Orthorhombic HfTi3C4 from first principles

This crystal was modelled from NbTi3C4 (Cmmm) by replacing Nb by Hf.

Method
r2SCAN: meta-GGA DFT (our DFT code), gave the structure
PBEsol: plane-wave DFT (our DFT code), relaxed for itself

Computing times, on virtual CPUs of a shared AMD EPYC server
Method | k-points | One run
r2SCAN (our DFT code) | 8×8×12 | 58 s on 1 CPU
PBEsol (our DFT code) | 8×8×12 | 54 s on 1 CPU
LAK (VASP) | 8×8×12 | not given
HSE06 (our DFT code) | 7×7×10 | 51 s on 6 CPUs
HISS (our DFT code) | 7×7×10 | 43 s on 6 CPUs
One run is the wall time to compute the 8-atom cell from scratch, at fixed geometry with those k-points, plus any analysis of its bands, orbitals and charges, which differs between methods.

The formation energy's elemental references include diamond-cubic C. The resistivity is only the part that phonons cause in a perfect, ordered crystal, by the Boltzmann equation with harmonic phonons and no thermal expansion. In tests, half of 74 compounds measured 1.1 to 2 times r2SCAN's value, or 1.2 to 2.1 times PBEsol's, in part from their defects. A quarter measured more, carbides often several times as much, and a few about a third less than was computed. Spin-orbit coupling is left out, and can matter with Hf: in tests with Ta, W, Re, Ir and Pt, leaving it out put the resistivity 4 to 36% low. The mean over directions is the inverse of the mean conductivity, and is near a polycrystal's value.

Structure
{"space_group": "Cmmm (No. 65)", "abc_angstrom": [6.241, 8.821, 3.126], "angles": [90, 90, 90], "sites": [["C", "4h", 0.2414, 0, 0.5], ["C", "4i", 0, 0.2457, 0], ["Ti", "2a", 0, 0, 0], ["Ti", "4f", 0.25, 0.25, 0.5], ["Hf", "2b", 0, 0.5, 0]]}

Properties
Formation energy (eV/atom): r2SCAN gives −1.028, PBEsol gives −0.907
Volume per atom (Å³): r2SCAN gives 10.76, PBEsol gives 10.51
Resistivity from phonons at 300 K (mean over directions), in μΩ cm: r2SCAN gives 14.0, PBEsol gives 14.3
Bulk modulus (GPa): PBEsol gives 259

It has no band gap in r2SCAN, and the states at the Fermi level are mainly C p and Ti d. It has none in HSE06 or HISS either.

Stability
At 0 K, r2SCAN finds no imaginary vibration in a supercell of 128 atoms.